Relaxed structures: Sr2Au3Al6

Films of Sr2Au3Al6 with (10-10) faces were cut to different thicknesses. Each has the bulk's composition, and bare surfaces. Indices refer to the conventional cell of the ordered crystal (P-62m). The in-plane lattice was held at the bulk's, and all atoms relaxed.

Sr2Au3Al6 (P-62m), relaxed in PBEsol:
{"group": "P-62m", "cell": {"a": 7.87, "c": 4.302}, "sites": [["Al", "3f", 0, 0.1924, 0], ["Al", "3g", 0, 0.7028, 0.5], ["Au", "3g", 0, 0.3704, 0.5], ["Sr", "2c", "1/3", "2/3", 0]]}

The (10-10) surface of Sr2Au3Al6 (P-62m), 6.9 Å film, relaxed in r2SCAN:
11
Lattice="7.9272 0 0 0 4.3131 0 0 0 18.0803" pbc="T T F"
Sr 0.022 0 6.648
Au 5.42 2.157 6.711
Al 2.826 2.157 7.157
Al 4.657 0 7.657
Al 2.413 0 9.04
Au 1.004 2.157 9.04
Al 6.406 2.157 9.04
Al 4.657 0 10.423
Al 2.826 2.157 10.923
Sr 0.022 0 11.432
Au 5.42 2.157 11.369

The (10-10) surface of Sr2Au3Al6 (P-62m), 6.9 Å film, relaxed in PBEsol:
11
Lattice="7.8703 0 0 0 4.3013 0 0 0 18.0803" pbc="T T F"
Sr 0.014 0 6.682
Au 5.399 2.151 6.671
Al 2.82 2.151 7.17
Al 4.638 0 7.66
Al 2.391 0 9.04
Au 0.97 2.151 9.04
Al 6.313 2.151 9.04
Al 4.638 0 10.42
Al 2.82 2.151 10.911
Sr 0.014 0 11.398
Au 5.399 2.151 11.41

The (10-10) surface of Sr2Au3Al6 (P-62m), 13.7 Å film, relaxed in r2SCAN:
22
Lattice="7.9272 0 0 0 4.3131 0 0 0 24.9448" pbc="T T F"
Sr 0.018 0 6.732
Au 5.452 2.157 6.783
Al 2.853 2.157 7.263
Al 4.574 0 7.577
Al 2.421 0 9.142
Au 1.028 2.157 9.051
Al 6.394 2.157 9.111
Al 4.772 0 10.289
Al 2.769 2.157 11.082
Sr 7.913 0 11.404
Au 5.406 2.157 11.559
Au 1.443 2.157 13.385
Sr 3.95 0 13.541
Al 6.732 2.157 13.863
Al 0.808 0 14.655
Al 6.384 0 15.802
Al 2.431 2.157 15.833
Au 4.991 2.157 15.894
Al 0.61 0 17.368
Al 6.817 2.157 17.682
Sr 3.982 0 18.213
Au 1.488 2.157 18.162

The (10-10) surface of Sr2Au3Al6 (P-62m), 13.7 Å film, relaxed in PBEsol:
22
Lattice="7.8703 0 0 0 4.3013 0 0 0 24.9448" pbc="T T F"
Sr 0.02 0 6.773
Au 5.442 2.151 6.776
Al 2.857 2.151 7.302
Al 4.573 0 7.616
Au 1.004 2.151 9.067
Al 6.325 2.151 9.135
Al 2.391 0 9.161
Al 4.73 0 10.322
Al 2.74 2.151 11.096
Sr 7.846 0 11.405
Au 5.359 2.151 11.584
Au 1.424 2.151 13.361
Sr 3.911 0 13.54
Al 6.675 2.151 13.849
Al 0.795 0 14.623
Al 6.326 0 15.784
Al 2.39 2.151 15.809
Au 4.939 2.151 15.878
Al 0.638 0 17.329
Al 6.793 2.151 17.643
Sr 3.955 0 18.172
Au 1.507 2.151 18.169

The (10-10) surface of Sr2Au3Al6 (P-62m), 20.6 Å film, relaxed in r2SCAN:
33
Lattice="7.9272 0 0 0 4.3131 0 0 0 31.8092" pbc="T T F"
Sr 0.02 0 6.72
Au 5.46 2.157 6.767
Al 2.868 2.157 7.269
Al 4.589 0 7.584
Au 1.023 2.157 9.039
Al 2.422 0 9.122
Al 6.383 2.157 9.11
Al 4.762 0 10.299
Al 2.767 2.157 11.085
Sr 7.917 0 11.362
Au 5.403 2.157 11.568
Au 1.455 2.157 13.39
Sr 3.957 0 13.58
Al 6.74 2.157 13.86
Al 0.756 0 14.595
Al 6.4 0 15.905
Al 2.373 2.157 15.905
Au 5.015 2.157 15.905
Al 0.756 0 17.215
Al 6.74 2.157 17.949
Sr 3.957 0 18.23
Au 1.455 2.157 18.419
Au 5.403 2.157 20.242
Sr 7.917 0 20.447
Al 2.767 2.157 20.724
Al 4.762 0 21.511
Al 2.422 0 22.687
Al 6.383 2.157 22.699
Au 1.023 2.157 22.77
Al 4.589 0 24.225
Al 2.868 2.157 24.541
Au 5.46 2.157 25.043
Sr 0.02 0 25.089

The (10-10) surface of Sr2Au3Al6 (P-62m), 20.6 Å film, relaxed in PBEsol:
33
Lattice="7.8703 0 0 0 4.3013 0 0 0 31.8092" pbc="T T F"
Sr 0.026 0 6.781
Au 5.454 2.151 6.784
Al 2.878 2.151 7.332
Al 4.592 0 7.646
Au 1.004 2.151 9.078
Al 2.396 0 9.167
Al 6.317 2.151 9.158
Al 4.723 0 10.354
Al 2.739 2.151 11.124
Sr 7.853 0 11.388
Au 5.36 2.151 11.614
Au 1.44 2.151 13.397
Sr 3.921 0 13.597
Al 6.685 2.151 13.874
Al 0.749 0 14.595
Al 6.338 0 15.905
Al 2.348 2.151 15.905
Au 4.962 2.151 15.905
Al 0.749 0 17.214
Al 6.685 2.151 17.936
Sr 3.921 0 18.213
Au 1.44 2.151 18.412
Au 5.36 2.151 20.195
Sr 7.853 0 20.421
Al 2.739 2.151 20.685
Al 4.723 0 21.456
Al 2.396 0 22.643
Au 1.004 2.151 22.731
Al 6.317 2.151 22.651
Al 4.592 0 24.163
Al 2.878 2.151 24.477
Sr 0.026 0 25.028
Au 5.454 2.151 25.025
